Relaxed structures: PbSnO2

The amount of N in strained PbSnO2 was varied, by putting it in place of one O atom (next to 4 Pb) in cells of 32, 16 and 8 atoms. In each cell the atoms and the lattice normal to the strained plane relaxed.

PbSnO2 (P4/nmm), under +1.6% of biaxial strain in the (001) plane, relaxed in PBE+D3(BJ) (VASP):
{"group": "P4/nmm", "origin": 2, "cell": {"a": 3.994, "c": 9.661}, "sites": [["O", "2a", 0.25, 0.75, 0], ["O", "2b", 0.25, 0.75, 0.5], ["Pb", "2c", 0.25, 0.25, 0.1246], ["Sn", "2c", 0.25, 0.25, 0.6148]]}

N substituting for O (next to 4 Pb) in PbSnO2 (P4/nmm), under +1.6% of biaxial strain in the (001) plane, 6.25% N, spin-polarized, relaxed in PBE+D3(BJ) (VASP):
{"group": "I-4m2", "cell": {"a": 7.989, "c": 19.237}, "sites": [["N", "2a", 0, 0, 0], ["O", "2b", 0, 0, 0.5], ["O", "2c", 0, 0.5, 0.25], ["O", "2d", 0, 0.5, 0.75], ["O", "4e", 0, 0, 0.2507], ["O", "4f", 0, 0.5, 0.0022], ["O", "8g", 0.2454, 0.2454, 0.5], ["O", "8h", 0.2495, 0.2505, 0.75], ["Pb", "8i", 0, 0.2478, 0.4368], ["Pb", "8i", 0, 0.2478, 0.9396], ["Sn", "8i", 0, 0.2487, 0.1927], ["Sn", "8i", 0, 0.2517, 0.6917]]}

N substituting for O (next to 4 Pb) in PbSnO2 (P4/nmm), under +1.6% of biaxial strain in the (001) plane, 12.5% N, relaxed in PBE+D3(BJ) (VASP):
{"group": "I-42m", "cell": {"a": 5.649, "c": 19.149}, "sites": [["N", "2a", 0, 0, 0], ["O", "2b", 0, 0, 0.5], ["O", "4c", 0, 0.5, 0], ["O", "4d", 0, 0.5, 0.25], ["O", "4e", 0, 0, 0.2498], ["Pb", "8i", 0.2458, 0.2458, 0.9384], ["Sn", "8i", 0.2473, 0.2473, 0.6917]]}

N substituting for O (next to 4 Pb) in PbSnO2 (P4/nmm), under +1.6% of biaxial strain in the (001) plane, 25% N, relaxed in PBE+D3(BJ) (VASP):
8
Lattice="-3.9944 0 0 0 -3.9944 0 0 0 9.5657" pbc="T T T"
N -1.997 -1.997 0
O 0 0 0
Pb 0 -1.997 1.142
Sn -1.997 0 3.668
O -1.997 -1.997 4.783
O 0 0 4.783
Sn 0 -1.997 5.897
Pb -1.997 0 8.423
